Relaxed structures: Co5Ga

In Co5Ga, the spins of the Co atoms were started parallel, alternating in sign from one plane of Co to the next, or absent. The atoms, the lattice and the sizes of the moments relaxed in each state.

Co5Ga (Cmmm), spins ferromagnetic, relaxed in PBEsol (VASP):
{"group": "Cmmm", "cell": {"a": 3.518, "b": 10.498, "c": 3.496}, "sites": [["Co", "2a", 0, 0, 0], ["Co", "4i", 0, 0.3286, 0], ["Co", "4j", 0, 0.1729, 0.5], ["Ga", "2c", 0, 0.5, 0.5]]}

Co5Ga (Cmmm), no spin, relaxed in PBEsol (VASP):
{"group": "Cmmm", "cell": {"a": 3.458, "b": 10.468, "c": 3.451}, "sites": [["Co", "2a", 0, 0, 0], ["Co", "4i", 0, 0.3281, 0], ["Co", "4j", 0, 0.1728, 0.5], ["Ga", "2c", 0, 0.5, 0.5]]}
